Relaxed structures from a DFT study of H on Te's site in GeTe (R3m)

They can include metastable forms and reference structures, such as a clean host or a free molecule. Learned potentials proposed many of the starting structures, and made any amorphous part.

A periodic cell (Ge50HTe49, atomic moments summing to 0.5 μB), relaxed in r2SCAN+rVV10:
100
Lattice="10.4285 -6.0209 -7.205 0 12.0418 -7.205 10.4285 6.0209 7.205" pbc="T T T"
Ge 12.725 7.338 -10.964
Ge 10.362 3.548 -10.861
H 10.115 5.068 -9.99
Te 12.49 2.438 -9.366
Te 6.429 6.011 -9.354
Te 14.636 6.042 -9.407
Te 12.552 9.624 -9.375
Te 16.712 9.63 -9.357
Te 10.435 -1.205 -9.341
Te 8.356 2.389 -9.343
Ge 9.274 6.523 -9.306
Te 4.203 9.624 -9.343
Te 8.359 9.656 -9.288
Ge 8.355 11.895 -7.338
Ge 8.366 -2.428 -7.213
Ge 12.425 -2.448 -7.174
Ge 6.277 1.207 -7.168
Ge 10.44 1.201 -7.199
Ge 4.25 4.803 -7.217
Ge 12.516 4.812 -7.221
Ge 8.482 4.934 -7.2
Ge 10.396 8.306 -7.186
Ge 6.265 8.406 -7.205
Ge 14.609 8.414 -7.208
Ge 4.16 12.002 -7.195
Ge 16.716 12.041 -7.196
Te 14.576 3.641 -5.797
Te 16.701 7.221 -5.751
Te 2.073 10.803 -5.751
Te 6.265 10.816 -5.759
Te 10.439 10.771 -5.799
Te 10.373 -3.648 -5.704
Te 8.359 -0.01 -5.735
Te 12.506 -0.01 -5.739
Te 6.284 3.607 -5.71
Te 10.464 3.617 -5.728
Te 4.187 7.203 -5.74
Te 8.323 7.224 -5.654
Te 12.526 7.204 -5.714
Te 14.622 10.824 -5.749
Te 18.796 10.828 -5.738
Ge 6.32 -1.209 -3.566
Ge 10.412 -1.22 -3.573
Ge 14.64 -1.175 -3.6
Ge 4.21 2.423 -3.643
Ge 8.347 2.39 -3.59
Ge 12.537 2.406 -3.607
Ge 16.741 2.421 -3.603
Ge 2.096 6.025 -3.598
Ge 6.233 6 -3.576
Ge 10.467 6.011 -3.577
Ge 14.626 6.018 -3.611
Ge 18.793 6.02 -3.609
Ge 4.171 9.626 -3.628
Ge 8.355 9.637 -3.598
Ge 12.555 9.621 -3.614
Ge 16.738 9.635 -3.599
Ge 6.336 13.247 -3.632
Ge 10.49 13.23 -3.619
Ge 14.719 13.264 -3.619
Te 18.788 1.196 -2.154
Te 12.568 12.039 -2.164
Te 10.442 15.634 -2.152
Te 2.096 1.202 -2.139
Te 6.25 1.208 -2.127
Te 10.449 1.206 -2.129
Te 14.632 1.219 -2.136
Te 4.144 4.805 -2.121
Te 8.326 4.796 -2.106
Te 12.536 4.813 -2.137
Te 16.706 4.823 -2.14
Te 6.251 8.425 -2.139
Te 10.447 8.423 -2.141
Te 14.633 8.433 -2.147
Te 8.378 12.037 -2.147
Ge 0.01 0.002 -0.008
Ge 12.549 -0.012 -0.013
Ge 10.467 3.61 0.023
Ge 14.675 3.588 0.018
Ge 6.384 3.66 -0.005
Ge 4.148 7.207 -0.034
Ge 12.565 7.225 0.002
Ge 8.375 7.253 -0.009
Ge 10.48 10.835 -0.024
Ge 6.292 10.856 -0.034
Ge 12.543 14.417 -0.015
Ge 8.36 14.482 -0.007
Te 6.26 6.047 1.445
Te 8.357 9.654 1.44
Te 10.439 13.218 1.433
Te 4.104 2.369 1.524
Te 8.368 2.414 1.456
Te 12.557 2.383 1.477
Te 16.719 2.394 1.482
Te 10.464 6.041 1.462
Te 14.628 6.011 1.479
Te 12.555 9.647 1.451
Ge 8.367 4.766 3.553
Ge 12.528 4.823 3.611
Ge 10.448 8.42 3.603

A periodic cell (Ge25HTe24, charge +1), relaxed in r2SCAN+rVV10:
50
Lattice="0 0 -10.8076 10.4285 6.0209 -3.6025 0 -12.0418 -3.6025" pbc="T T T"
Te 8.329 -7.197 -16.495
Te 10.405 -3.589 -16.518
Ge 10.424 -1.332 -14.496
Ge 8.453 -4.889 -14.244
H 9.491 -5.475 -13.113
Te 4.124 -2.368 -12.991
Te 4.159 -9.621 -12.907
Te 2.111 -6 -12.93
Te 6.289 -6.009 -12.928
Te 8.359 -2.405 -12.95
Te 6.241 1.201 -12.918
Ge 4.149 -0.005 -10.892
Ge 6.404 3.675 -10.94
Ge 4.172 -7.183 -10.846
Ge 8.33 -7.204 -10.831
Ge 2.091 -3.627 -10.842
Ge 6.251 -3.64 -10.806
Ge 10.351 -3.608 -10.827
Ge 0.03 -0.022 -10.825
Ge 8.296 -0.044 -10.847
Te 2.136 -8.434 -9.402
Te 2.099 -1.18 -9.356
Te 8.411 2.413 -9.404
Te 6.314 -8.388 -9.342
Te 0.017 -4.785 -9.312
Te 4.182 -4.79 -9.31
Te 8.317 -4.785 -9.285
Te 6.253 -1.186 -9.343
Ge 2.356 1.331 -7.493
Ge 0.038 -2.685 -7.429
Ge 2.103 -6.077 -7.251
Ge 6.217 -6.037 -7.212
Ge 4.187 -2.436 -7.246
Ge 8.283 -2.392 -7.223
Ge 6.289 1.171 -7.243
Te 0.002 -7.272 -5.753
Te 2.104 -3.65 -5.77
Te 4.213 0.051 -5.784
Te 2.078 -10.83 -5.687
Te 4.174 -7.229 -5.693
Te 6.222 -3.578 -5.734
Te 8.357 0.029 -5.711
Te 10.422 3.603 -5.66
Ge 4.178 -4.883 -3.671
Ge 6.252 -1.222 -3.679
Ge 2.032 -8.443 -3.619
Ge 0.001 -4.796 -3.603
Ge 2.035 -1.234 -3.605
Ge 4.136 2.352 -3.605
Ge 8.29 2.453 -3.621

A periodic cell (Ge25HTe24, charge +1), relaxed in HSE06:
50
Lattice="0 0 -10.8076 10.4285 6.0209 -3.6025 0 -12.0418 -3.6025" pbc="T T T"
Te 8.356 -7.216 -16.578
Ge 8.053 -4.72 -14.645
Ge 6.232 -8.442 -14.485
Ge 10.381 -1.346 -14.487
Te 6.255 -5.986 -12.995
Te 8.318 -2.408 -12.985
Te 0.064 -9.624 -12.915
Te 2.089 -5.982 -12.918
Te 4.152 -2.369 -12.949
Te 6.266 1.223 -12.939
Ge 10.371 3.316 -11.043
Ge 4.094 -7.226 -10.858
Ge 6.257 -3.67 -10.803
Ge 2.065 -3.612 -10.802
Ge 10.422 -3.596 -10.795
Ge 8.285 -0.053 -10.841
Ge 4.177 0.022 -10.827
Te 2.091 -8.472 -9.385
Te 8.37 2.392 -9.393
Te 0 -4.804 -9.321
Te 4.183 -4.807 -9.324
Te 8.361 -4.799 -9.276
Te 2.129 -1.154 -9.314
Te 6.287 -1.218 -9.316
Te 4.251 2.452 -9.344
Ge 2.084 -6.082 -7.264
Ge 6.23 -6.074 -7.281
Ge 4.022 -2.376 -7.282
Ge 2 1.146 -7.252
Ge 6.219 1.136 -7.257
Ge 4.129 -9.657 -7.201
Ge 8.333 -2.424 -7.197
Ge 10.377 1.233 -7.198
Ge 8.349 4.82 -7.217
H 0.844 0.482 -6.338
Te 2.075 -3.635 -5.78
Te 4.143 0.027 -5.78
Te 6.31 3.641 -5.764
Te 2.12 -10.815 -5.674
Te 0.024 -7.26 -5.741
Te 4.191 -7.224 -5.734
Te 6.266 -3.618 -5.718
Te 8.352 0.012 -5.721
Ge 6.205 -1.177 -3.659
Ge 8.285 2.411 -3.677
Ge 2.111 -8.435 -3.619
Ge 4.098 -4.841 -3.635
Ge 2.096 -1.217 -3.591
Ge 10.396 6 -3.621
Te 0.023 -2.4 -2.074

A periodic cell (Ge25HTe24, net moment 1 μB), relaxed in HSE06:
50
Lattice="0 0 -10.8076 10.4285 6.0209 -3.6025 0 -12.0418 -3.6025" pbc="T T T"
Te 10.38 -3.584 -16.583
Ge 6.494 -8.282 -14.603
Ge 10.377 -1.167 -14.447
Te 4.125 -9.603 -12.952
Te 2.111 -5.978 -13.002
Te 6.412 -5.963 -13.005
Ge 9.205 -5.406 -12.967
Te 4.15 -2.346 -13.024
Te 6.222 1.246 -12.982
Te 8.319 4.801 -12.969
Te 8.325 -2.302 -12.947
Ge 2.353 -10.649 -11.116
Ge 8.317 -0.048 -10.975
Ge 4.18 -7.17 -10.855
Ge 8.418 -7.107 -10.899
Ge 2.083 -3.608 -10.892
Ge 6.246 -3.589 -10.852
Ge 4.138 0.004 -10.872
Ge 10.328 3.628 -10.894
Ge 10.328 -3.669 -10.809
H 10.041 5.152 -10.09
Te 2.102 -8.38 -9.405
Te 0.014 -4.767 -9.382
Te 4.169 -4.779 -9.358
Te 2.078 -1.177 -9.392
Te 6.257 -1.166 -9.407
Te 10.414 -1.215 -9.424
Te 8.375 2.459 -9.394
Te 6.227 -8.398 -9.315
Te 8.281 -4.781 -9.299
Ge 4.22 -9.544 -7.344
Ge 2.082 -5.999 -7.289
Ge 4.199 -2.402 -7.264
Ge 8.322 -2.369 -7.268
Ge 6.207 -6.006 -7.232
Ge 6.259 1.225 -7.229
Te 4.15 -7.2 -5.75
Te 2.086 -3.568 -5.782
Te 6.236 -3.566 -5.79
Te 8.359 0.031 -5.773
Te 4.195 0.066 -5.812
Te 10.419 3.628 -5.752
Te 2.051 -10.813 -5.727
Ge 0.114 -11.94 -3.722
Ge 1.991 -8.431 -3.663
Ge 0.019 -4.779 -3.671
Ge 4.169 -4.773 -3.736
Ge 6.283 -1.158 -3.69
Ge 8.306 2.46 -3.65
Ge 2.054 -1.221 -3.61

A periodic cell (Ge25HTe24, charge -1), relaxed in HSE06:
50
Lattice="0 0 -10.8076 10.4285 6.0209 -3.6025 0 -12.0418 -3.6025" pbc="T T T"
Te 8.452 -7.138 -16.582
Ge 6.241 -8.404 -14.523
Ge 8.458 -4.824 -14.208
Te 0.096 -9.565 -12.977
Te 4.233 -9.567 -13.012
Te 2.15 -5.963 -12.985
Te 4.183 -2.306 -13.048
Te 8.405 -2.328 -12.951
Te 6.331 1.302 -13.033
Te 6.28 -5.965 -12.934
Ge 10.001 -5.936 -12.369
Ge 6.246 -3.534 -10.982
Ge 4.228 0.042 -10.907
Ge 8.365 0.024 -10.874
Ge 0.062 -7.261 -10.842
Ge 4.142 -7.142 -10.835
Ge 2.164 -3.488 -10.848
Ge 8.418 -7.176 -10.737
Te 6.287 -8.384 -9.358
Te 0.082 -4.754 -9.414
Te 4.266 -4.718 -9.375
Te 8.408 -4.726 -9.407
Te 2.18 -1.117 -9.393
Te 6.309 -1.138 -9.396
Te 8.403 2.455 -9.384
Te 2.161 -8.375 -9.335
Ge 2.115 -6.064 -7.423
Ge 0.061 -9.578 -7.329
Ge 4.222 -9.576 -7.316
Ge 6.345 -5.957 -7.285
Ge 0.036 -2.592 -7.341
Ge 4.243 -2.35 -7.205
Ge 8.445 -2.389 -7.213
Ge 6.258 1.16 -7.233
H 0.044 -1.05 -6.365
Te 2.141 -10.754 -5.803
Te 4.278 -7.155 -5.831
Te 0.08 -7.149 -5.824
Te 2.152 -3.559 -5.779
Te 8.446 0.071 -5.776
Te 6.367 -3.559 -5.744
Te 4.249 0.06 -5.716
Ge 1.849 -0.983 -3.857
Ge 6.162 -1.132 -3.804
Ge 0.076 -11.986 -3.691
Ge 2.122 -8.371 -3.674
Ge 0.045 -4.783 -3.711
Ge 8.388 2.519 -3.688
Ge 4.206 -4.754 -3.644
Te 0.066 -2.338 -2.161

A periodic cell (Ge25HTe24, charge +1), relaxed in DD-RSH-CAM:
50
Lattice="0 0 -10.8076 10.4285 6.0209 -3.6025 0 -12.0418 -3.6025" pbc="T T T"
Te 8.351 -7.218 -16.558
Ge 8.084 -4.729 -14.652
Ge 10.381 -1.339 -14.493
Te 6.27 -5.985 -12.972
Te 8.316 -2.4 -12.962
Te 0.072 -9.625 -12.905
Te 4.243 -9.587 -12.934
Te 2.09 -5.986 -12.897
Te 4.166 -2.372 -12.932
Te 6.278 1.221 -12.925
Te 10.425 1.212 -12.912
Ge 10.374 3.345 -11.048
Ge 4.095 -7.237 -10.874
Ge 8.287 -0.049 -10.85
Ge 6.231 3.596 -10.886
Ge 8.329 -7.232 -10.817
Ge 6.253 -3.67 -10.817
Ge 2.064 -3.617 -10.822
Ge 10.41 -3.569 -10.788
Ge 4.177 0.02 -10.845
Te 2.095 -8.479 -9.367
Te 6.306 -8.397 -9.359
Te 8.381 2.406 -9.368
Te 4.188 -4.813 -9.307
Te 8.358 -4.802 -9.273
Te 6.293 -1.216 -9.296
Te 2.124 -1.142 -9.301
Ge 2.076 -6.084 -7.282
Ge 6.232 -6.077 -7.301
Ge 4.032 -2.386 -7.292
Ge 1.982 1.144 -7.28
Ge 6.212 1.145 -7.272
Ge 10.386 -6.041 -7.242
Ge 8.332 -2.431 -7.22
Ge 10.378 1.23 -7.215
H 0.815 0.457 -6.364
Te 2.077 -3.636 -5.761
Te 4.132 0.034 -5.768
Te 0.026 -7.244 -5.73
Te 4.195 -7.215 -5.72
Te 6.264 -3.617 -5.705
Te 8.359 0.01 -5.705
Ge 6.197 -1.182 -3.68
Ge 8.28 2.414 -3.7
Ge 2.104 -8.437 -3.642
Ge 4.098 -4.838 -3.646
Ge 2.113 -1.24 -3.587
Ge 4.138 2.389 -3.615
Te 0.02 -2.398 -2.066
Te 2.128 1.229 -2.066

A periodic cell (Ge25HTe24, net moment 1 μB), relaxed in DD-RSH-CAM:
50
Lattice="0 0 -10.8076 10.4285 6.0209 -3.6025 0 -12.0418 -3.6025" pbc="T T T"
Te 8.329 -7.228 -16.56
Te 10.373 -3.592 -16.562
Ge 6.488 -8.286 -14.624
Ge 10.381 -1.169 -14.462
Te 2.112 -5.977 -12.987
Te 6.41 -5.959 -12.993
Ge 9.224 -5.399 -12.973
Te 4.15 -2.347 -13.012
Te 6.217 1.245 -12.967
Te 4.136 -9.596 -12.941
Te 8.322 -2.31 -12.943
Ge 2.327 -10.664 -11.122
Ge 8.316 -0.042 -10.985
Ge 4.176 -7.168 -10.865
Ge 8.423 -7.11 -10.912
Ge 2.085 -3.604 -10.906
Ge 6.247 -3.59 -10.865
Ge 4.138 0.003 -10.884
Ge 10.335 3.635 -10.903
Ge 10.329 -3.676 -10.827
H 10.049 5.153 -10.1
Te 2.095 -8.385 -9.387
Te 0.017 -4.765 -9.368
Te 2.075 -1.177 -9.373
Te 6.258 -1.165 -9.392
Te 10.413 -1.214 -9.409
Te 8.374 2.458 -9.379
Te 6.234 -8.393 -9.302
Te 4.168 -4.778 -9.342
Te 8.281 -4.785 -9.282
Ge 4.219 -9.542 -7.364
Ge 2.083 -6.001 -7.304
Ge 4.2 -2.399 -7.275
Ge 8.326 -2.368 -7.281
Ge 6.207 -6.004 -7.247
Ge 6.256 1.221 -7.241
Te 2.084 -3.565 -5.767
Te 6.239 -3.567 -5.777
Te 8.359 0.033 -5.757
Te 4.185 0.065 -5.795
Te 2.059 -10.81 -5.716
Te 4.148 -7.205 -5.733
Te 10.413 3.625 -5.735
Ge 4.171 -4.775 -3.753
Ge 0.117 -11.939 -3.741
Ge 1.988 -8.432 -3.673
Ge 0.019 -4.779 -3.688
Ge 6.279 -1.16 -3.71
Ge 8.307 2.463 -3.659
Ge 2.048 -1.222 -3.623

A periodic cell (Ge25HTe24, charge -1), relaxed in DD-RSH-CAM:
50
Lattice="0 0 -10.8076 10.4285 6.0209 -3.6025 0 -12.0418 -3.6025" pbc="T T T"
Te 8.455 -7.139 -16.566
Ge 6.238 -8.408 -14.539
Ge 8.469 -4.83 -14.234
Te 0.096 -9.568 -12.967
Te 4.232 -9.566 -13
Te 2.149 -5.963 -12.968
Te 4.183 -2.302 -13.027
Te 6.333 1.3 -13.017
Te 6.284 -5.969 -12.916
Te 8.397 -2.33 -12.943
Ge 10.038 -5.929 -12.38
Ge 6.247 -3.538 -10.988
Ge 0.054 -7.268 -10.869
Ge 2.167 -3.484 -10.859
Ge 4.225 0.043 -10.913
Ge 8.363 0.028 -10.881
Ge 8.416 -7.18 -10.775
Ge 4.145 -7.147 -10.848
Te 0.084 -4.763 -9.412
Te 4.266 -4.724 -9.358
Te 8.41 -4.729 -9.393
Te 2.177 -1.117 -9.374
Te 6.312 -1.138 -9.376
Te 8.403 2.464 -9.367
Te 2.151 -8.389 -9.324
Te 6.276 -8.387 -9.33
Ge 2.111 -6.06 -7.432
Ge 0.033 -2.578 -7.351
Ge 0.063 -9.578 -7.348
Ge 4.221 -9.577 -7.328
Ge 6.351 -5.957 -7.304
Ge 4.238 -2.356 -7.222
Ge 8.451 -2.389 -7.223
Ge 6.251 1.17 -7.248
H 0.05 -1.02 -6.361
Te 2.139 -10.761 -5.785
Te 0.08 -7.152 -5.807
Te 4.28 -7.152 -5.814
Te 2.149 -3.559 -5.765
Te 8.44 0.077 -5.761
Te 6.372 -3.556 -5.731
Te 4.228 0.064 -5.71
Ge 1.863 -0.996 -3.871
Ge 6.162 -1.134 -3.816
Ge 0.077 -11.985 -3.706
Ge 2.12 -8.376 -3.683
Ge 0.044 -4.777 -3.723
Ge 4.201 -4.757 -3.655
Ge 8.389 2.523 -3.708
Te 0.067 -2.335 -2.145
